Relaxed structures from a DFT study of Ru on Ta's site in LiTaO3 (R3c)

They can include metastable forms and reference structures, such as a clean host or a free molecule. Learned potentials proposed many of the starting structures, and made any amorphous part.

A periodic cell (Li38O114RuTa37, charge -1, atomic moments summing to 1.9 μB), relaxed in r2SCAN:
190
Lattice="7.706 10.3812 4.6005 12.8434 -1.483 -4.6005 -5.1374 11.8642 -4.6005" pbc="T T T"
Li 7.724 10.378 -9.103
O 8.344 8.911 -7.502
O 6.163 10.562 -7.488
O 8.646 11.674 -7.522
Li 10.238 8.924 -6.862
Li 5.196 8.906 -6.839
Li 7.702 13.3 -6.833
Ta 10.274 5.928 -6.185
Ta 2.573 10.376 -6.178
Ru 7.728 10.388 -6.249
Ta 10.276 14.826 -6.178
O 12.203 3.011 -5.227
O 9.272 4.604 -5.224
O 6.784 5.721 -5.227
O 11.92 5.725 -5.227
O 4.486 7.45 -5.223
O 9.628 7.455 -5.221
O 1.563 9.056 -5.227
O 6.683 9.064 -5.184
O 11.829 9.065 -5.23
O -0.923 10.171 -5.229
O 4.201 10.178 -5.207
O 9.313 10.175 -5.212
O 1.922 11.914 -5.229
O 7.062 11.931 -5.181
O 12.198 11.909 -5.229
O 4.138 13.509 -5.226
O 9.288 13.519 -5.208
O 6.78 14.638 -5.223
O 11.93 14.625 -5.224
O 9.636 16.368 -5.23
O 11.844 17.957 -5.223
Li 10.278 2.965 -4.564
Li 2.577 7.421 -4.559
Li 7.702 7.441 -4.611
Li 12.833 7.419 -4.569
Li 5.161 11.843 -4.587
Li -0.002 11.858 -4.568
Li 10.25 11.863 -4.593
Li 7.713 16.301 -4.561
Li 12.846 16.312 -4.563
Ta 10.286 -0.005 -3.867
Ta 12.86 4.448 -3.892
Ta 7.707 4.45 -3.881
Ta -0.01 8.878 -3.893
Ta 5.205 8.898 -3.914
Ta 10.25 8.915 -3.899
Ta 2.572 13.343 -3.885
Ta 7.668 13.286 -3.916
Ta 12.842 13.341 -3.883
Ta -2.576 13.356 -3.871
Ta 10.272 17.802 -3.883
Ta 15.419 17.797 -3.865
O 8.63 -0.209 -2.922
O 5.785 1.529 -2.927
O 10.922 1.535 -2.924
O 3.574 3.121 -2.925
O 8.708 3.124 -2.927
O 13.848 3.124 -2.921
O 6.059 4.242 -2.926
O 11.203 4.243 -2.931
O 3.215 5.968 -2.918
O 8.356 5.974 -2.92
O 13.486 5.983 -2.925
O 0.999 7.57 -2.924
O 6.142 7.553 -2.906
O 11.272 7.587 -2.927
O -1.656 8.69 -2.927
O 3.49 8.676 -2.925
O 8.624 8.69 -2.913
O 13.761 8.695 -2.924
O 0.637 10.42 -2.929
O 5.769 10.426 -2.89
O 10.918 10.433 -2.93
O 16.056 10.428 -2.919
O -1.566 12.026 -2.926
O 3.562 12.023 -2.915
O 8.711 12.025 -2.907
O 13.848 12.02 -2.922
O 0.921 13.139 -2.929
O 11.198 13.14 -2.921
O 16.332 13.14 -2.916
O 6.036 13.15 -2.899
O -1.909 14.892 -2.926
O 3.213 14.876 -2.928
O 8.333 14.882 -2.926
O 13.487 14.869 -2.925
O 1.002 16.468 -2.923
O 6.13 16.477 -2.919
O 11.271 16.469 -2.927
O 16.417 16.45 -2.928
O 3.488 17.587 -2.922
O 8.628 17.593 -2.926
O 13.756 17.578 -2.93
O 10.928 19.326 -2.922
Li 7.708 1.48 -2.268
Li 0.007 5.929 -2.264
Li 5.137 5.925 -2.262
Li 10.28 5.936 -2.276
Li 15.41 5.934 -2.264
Li 2.574 10.364 -2.281
Li 7.7 10.38 -2.29
Li 12.838 10.38 -2.269
Li 0.003 14.827 -2.267
Li 5.132 14.83 -2.26
Li 10.256 14.822 -2.283
Li 15.408 14.823 -2.265
Li 7.703 19.272 -2.264
Ta 0.003 2.961 -1.58
Ta 5.138 2.959 -1.579
Ta 10.28 2.974 -1.584
Ta 2.592 7.44 -1.602
Ta 7.702 7.409 -1.583
Ta 12.832 7.418 -1.59
Ta 17.989 7.412 -1.576
Ta 0 11.858 -1.591
Ta 5.138 11.864 -1.581
Ta 10.272 11.86 -1.585
Ta 15.418 11.861 -1.575
Ta 2.565 16.311 -1.577
Ta 7.717 16.276 -1.603
Ta 12.839 16.312 -1.584
Ta 5.134 20.762 -1.579
O 1.928 0.048 -0.626
O 4.143 1.638 -0.628
O 1.655 2.762 -0.626
O 6.789 2.76 -0.628
O 4.498 4.497 -0.625
O 9.626 4.501 -0.626
O 1.569 6.104 -0.627
O 6.709 6.084 -0.613
O 11.841 6.089 -0.625
O 4.223 7.208 -0.617
O 9.354 7.207 -0.624
O 14.485 7.212 -0.625
O 7.063 8.942 -0.617
O 12.195 8.947 -0.624
O 17.35 8.942 -0.609
O 1.923 8.951 -0.621
O 4.129 10.544 -0.611
O 9.274 10.537 -0.617
O 14.412 10.537 -0.622
O 19.554 10.538 -0.615
O 1.643 11.657 -0.622
O 6.784 11.658 -0.612
O 11.926 11.654 -0.627
O 17.064 11.654 -0.617
O 4.483 13.395 -0.609
O 9.632 13.39 -0.621
O 14.767 13.392 -0.623
O 1.568 14.981 -0.625
O 6.701 14.984 -0.614
O 11.841 14.981 -0.625
O 4.216 16.1 -0.623
O 9.36 16.102 -0.623
O 1.918 17.834 -0.628
O 7.071 17.833 -0.63
O 4.135 19.435 -0.62
O 1.652 20.553 -0.618
Li 7.707 4.443 0.038
Li 2.574 4.458 0.029
Li 5.137 8.899 0.033
Li 10.273 8.893 0.033
Li 15.415 8.897 0.035
Li 2.566 13.342 0.039
Li 7.708 13.343 0.033
Li 12.844 13.342 0.032
Li 5.143 17.785 0.026
Ta 5.137 5.93 0.722
Ta 10.271 5.934 0.718
Ta 2.569 10.379 0.719
Ta 7.706 10.378 0.719
Ta 12.843 10.378 0.719
Ta 5.136 14.824 0.722
Ta 10.277 14.826 0.718
O 3.492 5.733 1.676
O 5.787 7.463 1.68
O 10.918 7.464 1.673
O 3.572 9.06 1.684
O 8.706 9.053 1.679
O 13.844 9.054 1.673
O 6.058 10.175 1.68
O 11.194 10.174 1.676
O 8.354 11.909 1.679
O 6.139 13.501 1.684
O 8.626 14.618 1.674
O 5.787 16.355 1.678
Li 7.707 7.408 2.342
Li 5.136 11.859 2.342
Li 10.278 11.861 2.337

A periodic cell (Li38O114RuTa37, charge +1, atomic moments summing to 1.9 μB), relaxed in r2SCAN:
190
Lattice="7.706 10.3812 4.6005 12.8434 -1.483 -4.6005 -5.1374 11.8642 -4.6005" pbc="T T T"
Li 7.712 10.387 -9.163
O 8.319 8.967 -7.479
O 6.175 10.55 -7.48
O 8.623 11.638 -7.484
Li 5.143 8.899 -6.87
Li 10.263 8.886 -6.897
Li 7.718 13.344 -6.879
Ta 10.276 5.928 -6.182
Ta 2.565 10.378 -6.179
Ru 7.7 10.385 -6.221
Ta 10.275 14.833 -6.181
O 12.197 3.017 -5.221
O 9.272 4.615 -5.215
O 6.792 5.722 -5.218
O 11.919 5.732 -5.217
O 4.522 7.476 -5.226
O 9.628 7.483 -5.242
O 1.569 9.056 -5.217
O 6.759 9.11 -5.224
O 11.805 9.079 -5.226
O -0.919 10.176 -5.219
O 4.226 10.169 -5.231
O 9.253 10.211 -5.238
O 7.058 11.816 -5.237
O 1.927 11.91 -5.218
O 12.197 11.922 -5.22
O 4.127 13.501 -5.216
O 9.255 13.499 -5.238
O 6.782 14.588 -5.228
O 11.918 14.622 -5.216
O 9.627 16.359 -5.218
O 11.84 17.953 -5.216
Li 10.274 2.969 -4.564
Li 2.577 7.412 -4.567
Li 7.718 7.41 -4.577
Li 12.843 7.423 -4.57
Li 0 11.863 -4.564
Li 5.109 11.853 -4.556
Li 10.275 11.897 -4.569
Li 7.7 16.307 -4.569
Li 12.841 16.31 -4.563
Ta 10.273 0.008 -3.886
Ta 7.703 4.445 -3.875
Ta 12.836 4.449 -3.876
Ta 0.003 8.904 -3.874
Ta 5.12 8.904 -3.871
Ta 10.281 8.86 -3.864
Ta -2.569 13.346 -3.877
Ta 2.561 13.348 -3.876
Ta 12.844 13.35 -3.875
Ta 7.719 13.372 -3.87
Ta 10.278 17.788 -3.872
Ta 15.399 17.793 -3.879
O 8.708 12.004 -2.954
O 8.638 -0.215 -2.916
O 5.773 1.529 -2.921
O 10.928 1.52 -2.908
O 3.566 3.126 -2.916
O 8.711 3.118 -2.919
O 13.843 3.131 -2.92
O 6.058 4.239 -2.916
O 11.193 4.235 -2.916
O 3.21 5.983 -2.925
O 8.351 5.977 -2.921
O 13.481 5.981 -2.917
O 1.005 7.581 -2.916
O 6.147 7.582 -2.938
O 11.262 7.563 -2.911
O -1.646 8.692 -2.923
O 3.493 8.703 -2.916
O 8.612 8.696 -2.939
O 13.757 8.687 -2.925
O 0.639 10.434 -2.915
O 5.786 10.438 -2.932
O 10.902 10.429 -2.949
O 16.055 10.427 -2.916
O -1.581 12.019 -2.908
O 3.567 12.026 -2.919
O 13.847 12.026 -2.914
O 0.911 13.141 -2.919
O 6.059 13.129 -2.943
O 11.193 13.141 -2.925
O 16.337 13.137 -2.917
O -1.932 14.878 -2.917
O 3.207 14.88 -2.917
O 8.361 14.868 -2.915
O 13.491 14.883 -2.919
O 1.002 16.481 -2.915
O 6.145 16.471 -2.923
O 11.28 16.471 -2.913
O 16.412 16.486 -2.914
O 3.49 17.592 -2.915
O 8.628 17.583 -2.917
O 13.76 17.599 -2.912
O 10.919 19.322 -2.918
Li 7.7 1.475 -2.264
Li -0.001 5.932 -2.264
Li 5.136 5.934 -2.27
Li 10.269 5.917 -2.252
Li 15.41 5.931 -2.262
Li 2.562 10.386 -2.257
Li 7.7 10.378 -2.273
Li 12.835 10.377 -2.272
Li -0.004 14.835 -2.263
Li 5.138 14.827 -2.27
Li 10.283 14.828 -2.255
Li 15.415 14.829 -2.262
Li 7.705 19.278 -2.263
Ta -0.004 2.967 -1.579
Ta 5.134 2.966 -1.576
Ta 10.261 2.959 -1.577
Ta 2.563 7.407 -1.571
Ta 7.701 7.414 -1.58
Ta 12.858 7.409 -1.565
Ta 17.981 7.408 -1.579
Ta -0.002 11.874 -1.577
Ta 5.138 11.866 -1.578
Ta 10.272 11.857 -1.585
Ta 15.407 11.861 -1.578
Ta 2.57 16.312 -1.577
Ta 7.7 16.326 -1.566
Ta 12.849 16.305 -1.575
Ta 5.139 20.765 -1.577
O 1.919 0.049 -0.614
O 4.129 1.644 -0.608
O 1.634 2.754 -0.604
O 6.78 2.757 -0.618
O 4.492 4.497 -0.617
O 9.634 4.491 -0.614
O 1.565 6.093 -0.616
O 6.699 6.095 -0.624
O 11.841 6.093 -0.616
O 4.216 7.211 -0.621
O 9.351 7.205 -0.623
O 14.493 7.21 -0.614
O 1.927 8.946 -0.62
O 7.062 8.947 -0.624
O 12.198 8.943 -0.623
O 17.35 8.937 -0.604
O 4.134 10.547 -0.62
O 9.269 10.54 -0.625
O 14.412 10.54 -0.614
O 19.552 10.535 -0.611
O 11.919 11.648 -0.632
O 1.637 11.657 -0.612
O 6.785 11.659 -0.623
O 17.063 11.652 -0.608
O 4.497 13.401 -0.627
O 9.631 13.391 -0.629
O 14.772 13.392 -0.619
O 1.565 14.994 -0.616
O 6.705 14.99 -0.619
O 11.843 14.993 -0.613
O 4.215 16.11 -0.615
O 9.351 16.105 -0.62
O 7.058 17.846 -0.617
O 1.927 17.85 -0.61
O 4.134 19.458 -0.599
O 1.649 20.565 -0.608
Li 2.565 4.446 0.038
Li 7.704 4.449 0.037
Li 5.137 8.9 0.036
Li 10.272 8.895 0.036
Li 15.418 8.896 0.041
Li 2.57 13.346 0.037
Li 7.707 13.345 0.036
Li 12.842 13.341 0.036
Li 5.133 17.802 0.039
Ta 5.135 5.933 0.722
Ta 10.272 5.933 0.726
Ta 2.567 10.379 0.724
Ta 7.704 10.38 0.723
Ta 12.839 10.378 0.722
Ta 5.136 14.829 0.722
Ta 10.271 14.828 0.723
O 3.488 5.725 1.682
O 5.782 7.463 1.684
O 10.915 7.46 1.686
O 3.568 9.062 1.689
O 8.71 9.06 1.682
O 13.847 9.059 1.682
O 6.057 10.171 1.68
O 11.194 10.176 1.682
O 8.346 11.913 1.679
O 6.136 13.507 1.685
O 8.627 14.622 1.683
O 5.778 16.365 1.682
Li 7.708 7.418 2.337
Li 5.137 11.858 2.334
Li 10.268 11.863 2.337

A periodic cell (Li38O114RuTa37, charge -2, atomic moments summing to 1 μB), relaxed in r2SCAN:
190
Lattice="7.706 10.3812 4.6005 12.8434 -1.483 -4.6005 -5.1374 11.8642 -4.6005" pbc="T T T"
Li 7.714 10.367 -9.06
O 8.358 8.88 -7.529
O 6.119 10.576 -7.501
O 8.653 11.658 -7.532
Li 5.223 8.915 -6.847
Li 10.211 8.947 -6.832
Li 7.69 13.26 -6.825
Ru 7.721 10.376 -6.274
Ta 10.272 5.931 -6.184
Ta 2.573 10.38 -6.184
Ta 10.273 14.827 -6.179
O 12.206 3.009 -5.229
O 9.272 4.6 -5.226
O 6.781 5.728 -5.233
O 11.925 5.717 -5.233
O 9.635 7.44 -5.209
O 4.478 7.451 -5.224
O 1.562 9.063 -5.23
O 6.672 9.063 -5.182
O 11.863 9.051 -5.222
O -0.926 10.174 -5.231
O 4.195 10.184 -5.206
O 9.382 10.161 -5.181
O 1.922 11.92 -5.234
O 12.199 11.905 -5.232
O 4.142 13.513 -5.231
O 9.29 13.526 -5.203
O 11.932 14.626 -5.231
O 6.781 14.663 -5.216
O 9.638 16.37 -5.233
O 11.844 17.963 -5.229
O 7.066 11.96 -5.147
Li 10.281 2.966 -4.563
Li 2.576 7.431 -4.557
Li 12.828 7.412 -4.56
Li 7.711 7.454 -4.626
Li 5.173 11.842 -4.607
Li 0 11.858 -4.567
Li 10.236 11.858 -4.598
Li 7.721 16.307 -4.553
Li 12.843 16.318 -4.566
Ta 10.278 -0.012 -3.867
Ta 7.706 4.457 -3.887
Ta 12.867 4.451 -3.894
Ta -0.014 8.874 -3.897
Ta 5.215 8.896 -3.927
Ta 10.237 8.97 -3.928
Ta 2.576 13.343 -3.888
Ta 7.65 13.279 -3.929
Ta 12.838 13.341 -3.888
Ta -2.577 13.353 -3.873
Ta 10.261 17.817 -3.895
Ta 15.433 17.793 -3.872
O 8.609 -0.197 -2.933
O 5.79 1.534 -2.926
O 10.919 1.545 -2.929
O 3.577 3.125 -2.924
O 8.704 3.132 -2.928
O 13.849 3.118 -2.924
O 6.058 4.246 -2.93
O 11.204 4.248 -2.936
O 3.218 5.97 -2.915
O 8.356 5.976 -2.921
O 13.496 5.978 -2.929
O 0.997 7.571 -2.926
O 6.138 7.553 -2.902
O 11.293 7.587 -2.928
O -1.657 8.692 -2.926
O 3.487 8.679 -2.927
O 8.627 8.688 -2.908
O 13.774 8.701 -2.917
O 0.64 10.423 -2.937
O 5.769 10.429 -2.893
O 10.944 10.44 -2.896
O 16.057 10.433 -2.923
O -1.559 12.026 -2.927
O 3.562 12.023 -2.917
O 8.717 12.042 -2.888
O 13.846 12.022 -2.931
O 0.926 13.143 -2.933
O 11.201 13.149 -2.919
O 16.329 13.147 -2.923
O 6.031 13.167 -2.882
O -1.909 14.892 -2.927
O 3.218 14.876 -2.935
O 8.344 14.905 -2.92
O 13.486 14.871 -2.931
O 16.423 16.431 -2.933
O 1.001 16.463 -2.932
O 6.127 16.484 -2.912
O 11.27 16.48 -2.934
O 3.486 17.587 -2.93
O 8.627 17.607 -2.926
O 13.76 17.577 -2.933
O 10.929 19.337 -2.928
Li 7.709 1.488 -2.269
Li 0.009 5.93 -2.264
Li 5.138 5.927 -2.261
Li 10.285 5.95 -2.29
Li 15.411 5.938 -2.264
Li 2.576 10.365 -2.288
Li 7.705 10.387 -2.313
Li 12.848 10.385 -2.259
Li 0.002 14.824 -2.27
Li 5.13 14.838 -2.254
Li 10.257 14.83 -2.287
Li 15.405 14.825 -2.268
Li 7.701 19.276 -2.264
Ta 0.002 2.958 -1.582
Ta 5.14 2.962 -1.583
Ta 10.288 2.978 -1.59
Ta 2.594 7.448 -1.61
Ta 7.707 7.415 -1.588
Ta 12.805 7.422 -1.611
Ta 17.99 7.417 -1.581
Ta 0.005 11.849 -1.592
Ta 5.139 11.868 -1.584
Ta 10.274 11.864 -1.587
Ta 15.418 11.868 -1.581
Ta 2.564 16.311 -1.584
Ta 7.728 16.27 -1.613
Ta 12.833 16.319 -1.596
Ta 5.131 20.761 -1.584
O 1.929 0.044 -0.629
O 4.147 1.637 -0.634
O 1.658 2.761 -0.631
O 6.791 2.765 -0.63
O 4.497 4.5 -0.628
O 9.624 4.505 -0.633
O 1.57 6.103 -0.631
O 6.71 6.086 -0.617
O 11.841 6.087 -0.623
O 4.222 7.21 -0.619
O 9.355 7.211 -0.623
O 14.483 7.209 -0.633
O 7.061 8.944 -0.618
O 1.92 8.951 -0.621
O 12.199 8.951 -0.62
O 17.338 8.951 -0.627
O 4.132 10.543 -0.615
O 9.277 10.54 -0.613
O 14.409 10.544 -0.626
O 19.551 10.541 -0.619
O 1.653 11.661 -0.629
O 6.785 11.662 -0.614
O 11.93 11.668 -0.613
O 17.059 11.675 -0.631
O 4.48 13.393 -0.606
O 9.636 13.398 -0.614
O 14.761 13.399 -0.629
O 1.568 14.978 -0.631
O 6.703 14.989 -0.613
O 11.842 14.987 -0.628
O 4.217 16.099 -0.629
O 9.363 16.114 -0.615
O 1.907 17.826 -0.644
O 7.072 17.842 -0.632
O 4.135 19.42 -0.641
O 1.648 20.55 -0.627
Li 7.709 4.447 0.032
Li 2.576 4.458 0.027
Li 5.137 8.9 0.03
Li 10.276 8.896 0.029
Li 15.404 8.9 0.024
Li 2.566 13.345 0.038
Li 7.711 13.347 0.03
Li 12.844 13.351 0.033
Li 5.147 17.779 0.022
Ta 5.14 5.933 0.717
Ta 10.273 5.931 0.712
Ta 2.572 10.382 0.714
Ta 7.706 10.38 0.713
Ta 12.839 10.385 0.716
Ta 5.137 14.825 0.718
Ta 10.277 14.83 0.713
O 3.494 5.736 1.671
O 5.787 7.465 1.674
O 10.918 7.468 1.664
O 3.575 9.059 1.673
O 8.704 9.053 1.675
O 13.838 9.059 1.672
O 6.057 10.18 1.675
O 11.193 10.178 1.675
O 8.356 11.91 1.676
O 6.14 13.5 1.68
O 8.629 14.62 1.674
O 5.793 16.35 1.674
Li 7.704 7.406 2.339
Li 5.133 11.865 2.342
Li 10.28 11.865 2.337

A periodic cell (Li38O114RuTa37, atomic moments summing to 2.8 μB), relaxed in r2SCAN:
190
Lattice="7.706 10.3812 4.6005 12.8434 -1.483 -4.6005 -5.1374 11.8642 -4.6005" pbc="T T T"
Li 7.708 10.382 -9.125
O 8.332 8.945 -7.488
O 6.148 10.557 -7.487
O 8.635 11.641 -7.49
Li 5.162 8.908 -6.862
Li 10.251 8.909 -6.863
Li 7.705 13.32 -6.862
Ta 10.275 5.929 -6.182
Ta 2.567 10.38 -6.182
Ru 7.706 10.38 -6.224
Ta 10.276 14.831 -6.182
O 12.201 3.016 -5.224
O 9.272 4.609 -5.221
O 6.787 5.724 -5.225
O 11.923 5.725 -5.224
O 4.511 7.47 -5.226
O 9.629 7.462 -5.224
O 1.566 9.058 -5.222
O 6.73 9.091 -5.227
O 11.828 9.07 -5.225
O -0.921 10.174 -5.223
O 4.215 10.179 -5.222
O 9.31 10.181 -5.226
O 1.926 11.913 -5.223
O 7.078 11.873 -5.226
O 12.2 11.915 -5.225
O 4.134 13.506 -5.224
O 9.275 13.505 -5.223
O 6.782 14.606 -5.225
O 11.922 14.623 -5.222
O 9.632 16.363 -5.224
O 11.841 17.956 -5.222
Li 10.275 2.965 -4.567
Li 2.578 7.416 -4.569
Li 7.715 7.424 -4.596
Li 12.838 7.42 -4.569
Li 0.001 11.862 -4.566
Li 5.144 11.85 -4.593
Li 10.264 11.868 -4.589
Li 7.705 16.303 -4.569
Li 12.843 16.311 -4.566
Ta 10.277 -0.001 -3.872
Ta 7.704 4.45 -3.88
Ta 12.844 4.447 -3.881
Ta -0.004 8.896 -3.881
Ta 5.15 8.908 -3.89
Ta 10.258 8.903 -3.89
Ta -2.572 13.343 -3.873
Ta 2.568 13.346 -3.88
Ta 7.706 13.33 -3.889
Ta 12.842 13.345 -3.88
Ta 10.274 17.799 -3.879
Ta 15.409 17.8 -3.872
O 8.625 -0.207 -2.922
O 5.778 1.531 -2.921
O 10.921 1.534 -2.923
O 3.57 3.126 -2.918
O 8.708 3.126 -2.922
O 13.843 3.125 -2.919
O 6.057 4.24 -2.922
O 11.196 4.242 -2.923
O 3.213 5.983 -2.925
O 8.35 5.979 -2.92
O 13.484 5.982 -2.923
O 1.004 7.577 -2.921
O 6.145 7.577 -2.93
O 11.267 7.585 -2.923
O -1.649 8.694 -2.922
O 3.502 8.693 -2.925
O 8.622 8.693 -2.92
O 13.762 8.691 -2.925
O 0.644 10.429 -2.923
O 5.785 10.433 -2.92
O 10.914 10.434 -2.933
O 16.056 10.43 -2.92
O -1.567 12.021 -2.921
O 3.569 12.024 -2.919
O 8.709 12.02 -2.918
O 13.847 12.024 -2.919
O 0.92 13.14 -2.924
O 6.056 13.135 -2.932
O 11.195 13.141 -2.922
O 16.334 13.138 -2.921
O -1.925 14.88 -2.923
O 3.211 14.88 -2.922
O 8.345 14.867 -2.925
O 13.487 14.879 -2.924
O 1.002 16.476 -2.918
O 6.14 16.472 -2.923
O 11.276 16.473 -2.92
O 16.414 16.472 -2.92
O 3.489 17.59 -2.92
O 8.627 17.586 -2.923
O 13.76 17.591 -2.923
O 10.921 19.328 -2.921
Li 7.703 1.481 -2.267
Li 0.002 5.931 -2.266
Li 5.138 5.932 -2.27
Li 10.274 5.932 -2.268
Li 15.409 5.932 -2.266
Li 2.57 10.377 -2.269
Li 7.705 10.379 -2.279
Li 12.839 10.379 -2.27
Li -0.001 14.83 -2.267
Li 5.137 14.826 -2.27
Li 10.271 14.827 -2.268
Li 15.412 14.827 -2.267
Li 7.703 19.275 -2.266
Ta -0.003 2.961 -1.578
Ta 5.135 2.964 -1.577
Ta 10.271 2.966 -1.581
Ta 2.573 7.417 -1.582
Ta 7.704 7.413 -1.582
Ta 12.839 7.416 -1.582
Ta 17.985 7.413 -1.577
Ta 0.002 11.865 -1.581
Ta 5.138 11.864 -1.581
Ta 10.275 11.861 -1.581
Ta 15.414 11.862 -1.576
Ta 2.569 16.314 -1.577
Ta 7.706 16.307 -1.582
Ta 12.844 16.308 -1.581
Ta 5.135 20.766 -1.577
O 1.921 0.049 -0.616
O 4.132 1.643 -0.614
O 1.639 2.753 -0.608
O 6.785 2.759 -0.622
O 4.495 4.498 -0.621
O 9.632 4.497 -0.621
O 1.57 6.095 -0.621
O 6.702 6.091 -0.623
O 11.84 6.091 -0.621
O 4.219 7.21 -0.622
O 9.353 7.206 -0.623
O 14.487 7.21 -0.622
O 1.926 8.948 -0.623
O 7.062 8.946 -0.621
O 12.198 8.949 -0.623
O 17.347 8.943 -0.609
O 4.134 10.543 -0.621
O 9.274 10.54 -0.619
O 14.409 10.541 -0.619
O 19.549 10.538 -0.614
O 1.647 11.657 -0.621
O 6.785 11.658 -0.62
O 11.925 11.655 -0.624
O 17.061 11.655 -0.615
O 4.495 13.399 -0.625
O 9.634 13.396 -0.623
O 14.769 13.396 -0.623
O 1.567 14.99 -0.621
O 6.704 14.986 -0.621
O 11.842 14.99 -0.619
O 4.217 16.106 -0.621
O 9.355 16.105 -0.623
O 1.928 17.847 -0.615
O 7.064 17.841 -0.623
O 4.134 19.45 -0.606
O 1.649 20.559 -0.615
Li 2.568 4.446 0.033
Li 7.705 4.448 0.035
Li 5.138 8.899 0.034
Li 10.274 8.895 0.035
Li 15.414 8.897 0.034
Li 2.57 13.346 0.035
Li 7.708 13.345 0.034
Li 12.844 13.344 0.035
Li 5.137 17.796 0.034
Ta 5.137 5.932 0.72
Ta 10.272 5.932 0.721
Ta 2.569 10.381 0.722
Ta 7.704 10.38 0.722
Ta 12.841 10.38 0.721
Ta 5.136 14.828 0.72
Ta 10.273 14.828 0.722
O 3.488 5.727 1.675
O 5.783 7.464 1.68
O 10.915 7.464 1.681
O 3.572 9.061 1.684
O 8.708 9.057 1.681
O 13.843 9.056 1.678
O 6.057 10.174 1.679
O 11.193 10.176 1.68
O 8.35 11.914 1.678
O 6.138 13.505 1.683
O 8.628 14.621 1.681
O 5.784 16.362 1.675
Li 7.707 7.414 2.34
Li 5.135 11.86 2.34
Li 10.272 11.864 2.339
